Relaxed structures: MgSiAs2

In MgSiAs2, a fraction x of the Mg atoms was replaced by Cd. Every composition used one cell of 8 atoms with 2 of these sites, and the atoms and the lattice relaxed.

MgCdSi2As4 (I-4), relaxed in LDA (GPAW):
{"group": "I-4", "cell": {"a": 5.829, "c": 10.774}, "sites": [["As", "8g", 0.2155, 0.7479, 0.6236], ["Cd", "2c", 0, 0.5, 0.25], ["Mg", "2a", 0, 0, 0], ["Si", "2b", 0, 0, 0.5], ["Si", "2d", 0, 0.5, 0.75]]}
